Tetragonal HfMoSi4 from first principles

The starting structure is that of WMoSi4 (P4/mmm), with W replaced by Hf.

The DFT code relaxed the cell in PBEsol, with the DFT code's soft PAW datasets, plane waves to 420 eV, Gaussian smearing of 0.1 eV. A copy was also relaxed with the machine-learned potential MACE-MPA-0.

Computing times, on virtual CPUs of a shared Intel Xeon (Granite Rapids) server
Method | k-points | One run
PBEsol | 12×12×5 | 41 s on 1 CPU
r2SCAN | 12×12×5 | 27 s on 1 CPU
MACE-MPA-0 | n/a | under 1 s on 1 CPU
One run is the wall time to compute the 6-atom cell from scratch, at fixed geometry with those k-points, plus any analysis of its bands, orbitals and charges, which differs between methods.

The plasma energy is the unscreened one, from the bands' slopes on the Fermi surface, which was sampled on a fine grid of its own, and not on the k-mesh. It is not the plasmon's energy, which is shifted by transitions between bands. Among metals that have been measured, Drude fits to optical data mostly come within 10% of such values for simple and noble metals. They are up to about 40% lower for transition metals and their compounds, and lower still for strongly correlated ones. The mean over directions is a root mean square, and can be far from the value in any one direction: here the values in the basal plane and along c differ by a factor of up to 1.6. Spin-orbit coupling can matter with Hf: in tests on metals with 5d elements, it lowered the plasma energy by 5% typically and 17% at most. The resistivity is only the part that phonons cause in a perfect, ordered crystal, by the Boltzmann equation with harmonic phonons and no thermal expansion. In tests, half of 39 compounds measured 1.2 to 2 times PBEsol's, in part from their defects. A third measured more, carbides often several times as much, and a few somewhat less. Spin-orbit coupling is left out, and can matter with Hf: in tests with Ta, W, Re, Ir and Pt, leaving it out put the resistivity 4 to 36% low. The mean over directions is the inverse of the mean conductivity, and is near a polycrystal's value.

data_HfMoSi4
_symmetry_space_group_name_H-M 'P4/mmm'
_symmetry_Int_Tables_number 123
_cell_length_a 3.21
_cell_length_b 3.21
_cell_length_c 8.408
_cell_angle_alpha 90
_cell_angle_beta 90
_cell_angle_gamma 90
loop_
_atom_site_label
_atom_site_fract_x
_atom_site_fract_y
_atom_site_fract_z
Si1 0.5 0.5 0.1562
Si2 0 0 0.308
Mo1 0 0 0
Hf1 0.5 0.5 0.5

Property | Method and value
Formation energy (eV/atom) | PBEsol gives −0.522, MACE-MPA-0 gives −0.455
Volume per atom (Å³) | PBEsol gives 14.44, MACE-MPA-0 gives 14.36
Resistivity from phonons at 300 K (mean over directions), in μΩ cm | PBEsol gives 20.3
Drude plasma energy (mean over directions), in eV | PBEsol gives 4.79

It has no band gap in PBEsol, and the states at the Fermi level are mainly Si p, Hf d and Mo d.

At 0 K, PBEsol finds no imaginary vibration in a supercell of 108 atoms.